Relaxed structures: SnS

In SnS, a fraction x of the S atoms was replaced by Se. Every composition used one cell of 16 atoms with 8 of these sites, and the atoms and the lattice relaxed.

SnS (Cmc21), relaxed in r2SCAN+rVV10 (VASP):
{"group": "Cmc2_1", "cell": {"a": 3.982, "b": 11.473, "c": 4.321}, "sites": [["S", "4a", 0, 0.3454, 0.5943], ["Sn", "4a", 0, 0.1213, 0.493]]}

SnS (Cmc21), relaxed in rev-vdW-DF2 (VASP):
{"group": "Cmc2_1", "cell": {"a": 4.047, "b": 11.472, "c": 4.224}, "sites": [["S", "4a", 0, 0.3501, 0.5797], ["Sn", "4a", 0, 0.1231, 0.5076]]}

Sn4SeS3 (P1), relaxed in r2SCAN+rVV10 (VASP):
16
Lattice="2.0184 -5.7659 4.3603 2.0175 5.7672 4.3621 -8.0711 0.0007 -0.0004" pbc="T T T"
Sn -3.995 1.431 2.192
Sn -0.042 1.403 2.193
S -6.084 -1.777 2.584
S -1.987 -1.778 2.599
Sn -4.045 -1.365 4.262
Sn 0.007 -1.4 4.331
Sn -6.059 4.352 4.32
Sn -2.01 4.415 4.271
Se -4.034 -4.059 4.709
S -0.002 -3.979 4.816
Se -2.017 1.712 4.762
S 2.017 1.783 4.77
Sn -4.107 1.418 6.559
Sn 0.072 1.423 6.554
S 2.026 -1.794 6.947
S -2.022 -1.765 6.955

Sn4SeS3 (P1), relaxed in rev-vdW-DF2 (VASP):
16
Lattice="2.0493 -5.7679 4.2807 2.0476 5.7601 4.2708 -8.1918 0.0012 -0.001" pbc="T T T"
Sn -4.059 1.444 2.198
Sn -0.038 1.426 2.201
S -6.173 -1.727 2.483
S -2.018 -1.723 2.491
Sn -4.102 -1.393 4.24
Sn 0.007 -1.419 4.307
Sn 2.048 4.331 4.283
Sn -2.046 4.383 4.253
Se -4.093 -4.122 4.565
Se -2.048 1.644 4.624
S 2.049 1.728 4.603
S -0.001 -4.033 4.664
Sn -4.181 1.429 6.479
Sn 0.083 1.437 6.477
S -2.045 -1.723 6.763
S 2.05 -1.738 6.761

Sn8Se5S3 (P1), relaxed in rev-vdW-DF2 (VASP):
16
Lattice="2.0852 -5.8124 4.3383 2.0842 5.8066 4.3304 -8.3363 0.0007 -0.0013" pbc="T T T"
Sn -4.171 1.47 2.261
Sn 0.001 1.454 2.274
S -6.252 -1.724 2.539
Se -2.083 -1.649 2.476
Sn -6.241 4.402 4.27
Sn -2.093 4.395 4.276
Sn -4.228 -1.402 4.353
Sn 0.062 -1.413 4.353
Se 0.009 -4.152 4.671
Se -4.174 -4.149 4.67
Se -2.095 1.653 4.665
Se 2.096 1.659 4.668
Sn -0.003 1.427 6.578
Sn -4.166 1.479 6.614
S -2.08 -1.745 6.833
S 2.084 -1.748 6.866

Sn8Se7S (P1), relaxed in r2SCAN+rVV10 (VASP):
16
Lattice="2.0844 -5.8442 4.4132 2.083 5.8519 4.4241 -8.3345 0.0011 -0.0002" pbc="T T T"
Sn -4.171 1.419 2.213
Sn 0 1.468 2.266
Se -6.251 -1.714 2.565
Se -2.083 -1.719 2.603
Sn -4.175 -1.412 4.423
Sn 0.014 -1.405 4.424
Sn -2.021 4.428 4.364
Sn 2.025 4.439 4.366
Se -4.184 -4.117 4.803
Se 0.016 -4.108 4.808
Se -2.076 1.724 4.808
Se 2.075 1.731 4.802
Sn -4.173 1.44 6.643
Sn 0.002 1.424 6.648
Se -2.083 -1.725 6.991
S 2.082 -1.8 7.055

Sn8Se7S (P1), relaxed in rev-vdW-DF2 (VASP):
16
Lattice="2.1091 -5.8471 4.3512 2.1086 5.8463 4.3504 -8.4319 0.0005 -0.0018" pbc="T T T"
Sn -4.22 1.433 2.233
Sn 0.002 1.478 2.273
Se -6.322 -1.657 2.469
Se -2.108 -1.661 2.518
Sn -2.042 4.404 4.346
Sn 2.044 4.414 4.348
Sn -4.233 -1.432 4.419
Sn 0.019 -1.429 4.419
Se -4.227 -4.174 4.672
Se 0.014 -4.173 4.676
Se -2.097 1.665 4.674
Se 2.1 1.669 4.675
Sn 0.001 1.441 6.607
Sn -4.217 1.456 6.591
Se -2.105 -1.676 6.834
S 2.11 -1.758 6.884

SnSe (Cc), relaxed in r2SCAN+rVV10 (VASP):
{"group": "Cc", "cell": {"a": 4.193, "b": 11.727, "c": 4.427, "beta": 90.01}, "sites": [["Se", "4a", 0.4997, 0.1475, 0.5863], ["Sn", "4a", 0.0003, 0.1218, 0.001]]}

SnSe (Cc), relaxed in rev-vdW-DF2 (VASP):
{"group": "Cc", "cell": {"a": 4.239, "b": 11.724, "c": 4.361, "beta": 90.03}, "sites": [["Se", "4a", 0.4998, 0.1427, 0.573], ["Sn", "4a", 0.0002, 0.1234, 0.0143]]}
